Relaxed structures: ZrTa2Nb3

In ZrTa2Nb3, every Nb atom was replaced by Ti, Hf or W. Each began in the structure of ZrTa2Nb3, and the atoms and the lattice relaxed within its symmetry.

ZrTa2Nb3 (P4/mmm), relaxed in optB86b-vdW (VASP):
{"group": "P4/mmm", "cell": {"a": 3.328, "c": 10.117}, "sites": [["Nb", "1d", 0.5, 0.5, 0.5], ["Nb", "2h", 0.5, 0.5, 0.182], ["Ta", "2g", 0, 0, 0.3364], ["Zr", "1a", 0, 0, 0]]}

ZrTa2Nb3 (P4/mmm), relaxed in MS1 (VASP):
{"group": "P4/mmm", "cell": {"a": 3.316, "c": 10.119}, "sites": [["Nb", "1d", 0.5, 0.5, 0.5], ["Nb", "2h", 0.5, 0.5, 0.1854], ["Ta", "2g", 0, 0, 0.337], ["Zr", "1a", 0, 0, 0]]}

ZrTa2Nb3 (P4/mmm), relaxed in revTPSS (VASP):
{"group": "P4/mmm", "cell": {"a": 3.313, "c": 10.081}, "sites": [["Nb", "1d", 0.5, 0.5, 0.5], ["Nb", "2h", 0.5, 0.5, 0.1825], ["Ta", "2g", 0, 0, 0.3368], ["Zr", "1a", 0, 0, 0]]}

ZrTa2Nb3 (P4/mmm), relaxed in HSE03 (our DFT code):
{"group": "P4/mmm", "cell": {"a": 3.331, "c": 10.153}, "sites": [["Nb", "1d", 0.5, 0.5, 0.5], ["Nb", "2h", 0.5, 0.5, 0.1857], ["Ta", "2g", 0, 0, 0.3362], ["Zr", "1a", 0, 0, 0]]}

ZrTa2Nb3 (P4/mmm), relaxed in HSE06 (our DFT code):
{"group": "P4/mmm", "cell": {"a": 3.329, "c": 10.174}, "sites": [["Nb", "1d", 0.5, 0.5, 0.5], ["Nb", "2h", 0.5, 0.5, 0.187], ["Ta", "2g", 0, 0, 0.336], ["Zr", "1a", 0, 0, 0]]}

ZrTa2Nb3 (P4/mmm), relaxed in rev-vdW-DF2 (CP2K):
{"group": "P4/mmm", "cell": {"a": 3.324, "c": 10.11}, "sites": [["Nb", "1d", 0.5, 0.5, 0.5], ["Nb", "2h", 0.5, 0.5, 0.1821], ["Ta", "2g", 0, 0, 0.3364], ["Zr", "1a", 0, 0, 0]]}

ZrTa2Ti3 (P4/mmm), relaxed in PBEsol (our DFT code):
{"group": "P4/mmm", "cell": {"a": 3.405, "c": 9.242}, "sites": [["Ta", "2g", 0, 0, 0.3421], ["Ti", "1d", 0.5, 0.5, 0.5], ["Ti", "2h", 0.5, 0.5, 0.1939], ["Zr", "1a", 0, 0, 0]]}

ZrTa2Ti3 (P4/mmm), relaxed in optB86b-vdW (VASP):
{"group": "P4/mmm", "cell": {"a": 3.427, "c": 9.268}, "sites": [["Ta", "2g", 0, 0, 0.342], ["Ti", "1d", 0.5, 0.5, 0.5], ["Ti", "2h", 0.5, 0.5, 0.194], ["Zr", "1a", 0, 0, 0]]}

ZrTa2Ti3 (P4/mmm), relaxed in MS1 (VASP):
{"group": "P4/mmm", "cell": {"a": 3.445, "c": 9.288}, "sites": [["Ta", "2g", 0, 0, 0.3439], ["Ti", "1d", 0.5, 0.5, 0.5], ["Ti", "2h", 0.5, 0.5, 0.1974], ["Zr", "1a", 0, 0, 0]]}

ZrTa2Ti3 (P4/mmm), relaxed in revTPSS (VASP):
{"group": "P4/mmm", "cell": {"a": 3.408, "c": 9.328}, "sites": [["Ta", "2g", 0, 0, 0.3424], ["Ti", "1d", 0.5, 0.5, 0.5], ["Ti", "2h", 0.5, 0.5, 0.1937], ["Zr", "1a", 0, 0, 0]]}

ZrTa2Ti3 (P4/mmm), relaxed in HSE03 (our DFT code):
{"group": "P4/mmm", "cell": {"a": 3.47, "c": 9.274}, "sites": [["Ta", "2g", 0, 0, 0.3349], ["Ti", "1d", 0.5, 0.5, 0.5], ["Ti", "2h", 0.5, 0.5, 0.1996], ["Zr", "1a", 0, 0, 0]]}

ZrTa2Ti3 (P4/mmm), relaxed in HSE06 (our DFT code):
{"group": "P4/mmm", "cell": {"a": 3.454, "c": 9.415}, "sites": [["Ta", "2g", 0, 0, 0.326], ["Ti", "1d", 0.5, 0.5, 0.5], ["Ti", "2h", 0.5, 0.5, 0.2002], ["Zr", "1a", 0, 0, 0]]}

ZrTa2Ti3 (P4/mmm), relaxed in rev-vdW-DF2 (CP2K):
{"group": "P4/mmm", "cell": {"a": 3.437, "c": 9.274}, "sites": [["Ta", "2g", 0, 0, 0.3421], ["Ti", "1d", 0.5, 0.5, 0.5], ["Ti", "2h", 0.5, 0.5, 0.1942], ["Zr", "1a", 0, 0, 0]]}

ZrTa2Hf3 (P4/mmm), unstable to distortion according to a learned potential, relaxed in PBEsol (our DFT code):
{"group": "P4/mmm", "cell": {"a": 3.4, "c": 10.445}, "sites": [["Hf", "1d", 0.5, 0.5, 0.5], ["Hf", "2h", 0.5, 0.5, 0.1847], ["Ta", "2g", 0, 0, 0.341], ["Zr", "1a", 0, 0, 0]]}

ZrTa2Hf3 (P4/mmm), unstable to distortion according to a learned potential, relaxed in optB86b-vdW (VASP):
{"group": "P4/mmm", "cell": {"a": 3.419, "c": 10.495}, "sites": [["Hf", "1d", 0.5, 0.5, 0.5], ["Hf", "2h", 0.5, 0.5, 0.1849], ["Ta", "2g", 0, 0, 0.3409], ["Zr", "1a", 0, 0, 0]]}

ZrTa2Hf3 (P4/mmm), unstable to distortion according to a learned potential, relaxed in MS1 (VASP):
{"group": "P4/mmm", "cell": {"a": 3.399, "c": 10.553}, "sites": [["Hf", "1d", 0.5, 0.5, 0.5], ["Hf", "2h", 0.5, 0.5, 0.1882], ["Ta", "2g", 0, 0, 0.3427], ["Zr", "1a", 0, 0, 0]]}

ZrTa2Hf3 (P4/mmm), unstable to distortion according to a learned potential, relaxed in revTPSS (VASP):
{"group": "P4/mmm", "cell": {"a": 3.404, "c": 10.488}, "sites": [["Hf", "1d", 0.5, 0.5, 0.5], ["Hf", "2h", 0.5, 0.5, 0.1858], ["Ta", "2g", 0, 0, 0.3421], ["Zr", "1a", 0, 0, 0]]}

ZrTa2Hf3 (P4/mmm), unstable to distortion according to a learned potential, relaxed in HSE03 (our DFT code):
{"group": "P4/mmm", "cell": {"a": 3.38, "c": 11.098}, "sites": [["Hf", "1d", 0.5, 0.5, 0.5], ["Hf", "2h", 0.5, 0.5, 0.188], ["Ta", "2g", 0, 0, 0.3476], ["Zr", "1a", 0, 0, 0]]}

ZrTa2Hf3 (P4/mmm), unstable to distortion according to a learned potential, relaxed in HSE06 (our DFT code):
{"group": "P4/mmm", "cell": {"a": 3.378, "c": 11.12}, "sites": [["Hf", "1d", 0.5, 0.5, 0.5], ["Hf", "2h", 0.5, 0.5, 0.1886], ["Ta", "2g", 0, 0, 0.3493], ["Zr", "1a", 0, 0, 0]]}

ZrTa2Hf3 (P4/mmm), unstable to distortion according to a learned potential, relaxed in rev-vdW-DF2 (CP2K):
{"group": "P4/mmm", "cell": {"a": 3.435, "c": 10.514}, "sites": [["Hf", "1d", 0.5, 0.5, 0.5], ["Hf", "2h", 0.5, 0.5, 0.185], ["Ta", "2g", 0, 0, 0.3409], ["Zr", "1a", 0, 0, 0]]}

ZrTa2W3 (P4/mmm), relaxed in PBEsol (our DFT code):
{"group": "P4/mmm", "cell": {"a": 3.228, "c": 9.834}, "sites": [["Ta", "2g", 0, 0, 0.336], ["W", "1d", 0.5, 0.5, 0.5], ["W", "2h", 0.5, 0.5, 0.1788], ["Zr", "1a", 0, 0, 0]]}

ZrTa2W3 (P4/mmm), relaxed in optB86b-vdW (VASP):
{"group": "P4/mmm", "cell": {"a": 3.244, "c": 9.88}, "sites": [["Ta", "2g", 0, 0, 0.3361], ["W", "1d", 0.5, 0.5, 0.5], ["W", "2h", 0.5, 0.5, 0.179], ["Zr", "1a", 0, 0, 0]]}

ZrTa2W3 (P4/mmm), relaxed in MS1 (VASP):
{"group": "P4/mmm", "cell": {"a": 3.23, "c": 9.872}, "sites": [["Ta", "2g", 0, 0, 0.3365], ["W", "1d", 0.5, 0.5, 0.5], ["W", "2h", 0.5, 0.5, 0.1813], ["Zr", "1a", 0, 0, 0]]}

ZrTa2W3 (P4/mmm), relaxed in revTPSS (VASP):
{"group": "P4/mmm", "cell": {"a": 3.238, "c": 9.858}, "sites": [["Ta", "2g", 0, 0, 0.3362], ["W", "1d", 0.5, 0.5, 0.5], ["W", "2h", 0.5, 0.5, 0.1794], ["Zr", "1a", 0, 0, 0]]}

ZrTa2W3 (P4/mmm), relaxed in HSE03 (our DFT code):
{"group": "P4/mmm", "cell": {"a": 3.246, "c": 9.904}, "sites": [["Ta", "2g", 0, 0, 0.3365], ["W", "1d", 0.5, 0.5, 0.5], ["W", "2h", 0.5, 0.5, 0.18], ["Zr", "1a", 0, 0, 0]]}

ZrTa2W3 (P4/mmm), relaxed in HSE06 (our DFT code):
{"group": "P4/mmm", "cell": {"a": 3.245, "c": 9.903}, "sites": [["Ta", "2g", 0, 0, 0.3366], ["W", "1d", 0.5, 0.5, 0.5], ["W", "2h", 0.5, 0.5, 0.1804], ["Zr", "1a", 0, 0, 0]]}

ZrTa2W3 (P4/mmm), relaxed in rev-vdW-DF2 (CP2K):
{"group": "P4/mmm", "cell": {"a": 3.247, "c": 9.885}, "sites": [["Ta", "2g", 0, 0, 0.3361], ["W", "1d", 0.5, 0.5, 0.5], ["W", "2h", 0.5, 0.5, 0.1792], ["Zr", "1a", 0, 0, 0]]}

ZrTa2W3 (P4/mmm), held on the lattice of ZrTa2Nb3, relaxed in r2SCAN (our DFT code):
{"group": "P4/mmm", "cell": {"a": 3.335, "c": 10.153}, "sites": [["Ta", "2g", 0, 0, 0.3375], ["W", "1d", 0.5, 0.5, 0.5], ["W", "2h", 0.5, 0.5, 0.1853], ["Zr", "1a", 0, 0, 0]]}

ZrTa2W3 (P4/mmm), held on the lattice of ZrTa2Nb3, relaxed in PBEsol (our DFT code):
{"group": "P4/mmm", "cell": {"a": 3.303, "c": 10.048}, "sites": [["Ta", "2g", 0, 0, 0.3368], ["W", "1d", 0.5, 0.5, 0.5], ["W", "2h", 0.5, 0.5, 0.1831], ["Zr", "1a", 0, 0, 0]]}

ZrTa2W3 (P4/mmm), held on the lattice of ZrTa2Nb3, relaxed in optB86b-vdW (VASP):
{"group": "P4/mmm", "cell": {"a": 3.328, "c": 10.116}, "sites": [["Ta", "2g", 0, 0, 0.3369], ["W", "1d", 0.5, 0.5, 0.5], ["W", "2h", 0.5, 0.5, 0.1836], ["Zr", "1a", 0, 0, 0]]}

ZrTa2W3 (P4/mmm), held on the lattice of ZrTa2Nb3, relaxed in MS1 (VASP):
{"group": "P4/mmm", "cell": {"a": 3.317, "c": 10.12}, "sites": [["Ta", "2g", 0, 0, 0.3375], ["W", "1d", 0.5, 0.5, 0.5], ["W", "2h", 0.5, 0.5, 0.1861], ["Zr", "1a", 0, 0, 0]]}

ZrTa2W3 (P4/mmm), held on the lattice of ZrTa2Nb3, relaxed in revTPSS (VASP):
{"group": "P4/mmm", "cell": {"a": 3.313, "c": 10.08}, "sites": [["Ta", "2g", 0, 0, 0.3371], ["W", "1d", 0.5, 0.5, 0.5], ["W", "2h", 0.5, 0.5, 0.1836], ["Zr", "1a", 0, 0, 0]]}

ZrTa2W3 (P4/mmm), held on the lattice of ZrTa2Nb3, relaxed in HSE03 (our DFT code):
{"group": "P4/mmm", "cell": {"a": 3.332, "c": 10.152}, "sites": [["Ta", "2g", 0, 0, 0.3377], ["W", "1d", 0.5, 0.5, 0.5], ["W", "2h", 0.5, 0.5, 0.1849], ["Zr", "1a", 0, 0, 0]]}

ZrTa2W3 (P4/mmm), held on the lattice of ZrTa2Nb3, relaxed in HSE06 (our DFT code):
{"group": "P4/mmm", "cell": {"a": 3.329, "c": 10.173}, "sites": [["Ta", "2g", 0, 0, 0.3379], ["W", "1d", 0.5, 0.5, 0.5], ["W", "2h", 0.5, 0.5, 0.1853], ["Zr", "1a", 0, 0, 0]]}

ZrTa2W3 (P4/mmm), held on the lattice of ZrTa2Nb3, relaxed in rev-vdW-DF2 (CP2K):
{"group": "P4/mmm", "cell": {"a": 3.324, "c": 10.11}, "sites": [["Ta", "2g", 0, 0, 0.3369], ["W", "1d", 0.5, 0.5, 0.5], ["W", "2h", 0.5, 0.5, 0.1834], ["Zr", "1a", 0, 0, 0]]}
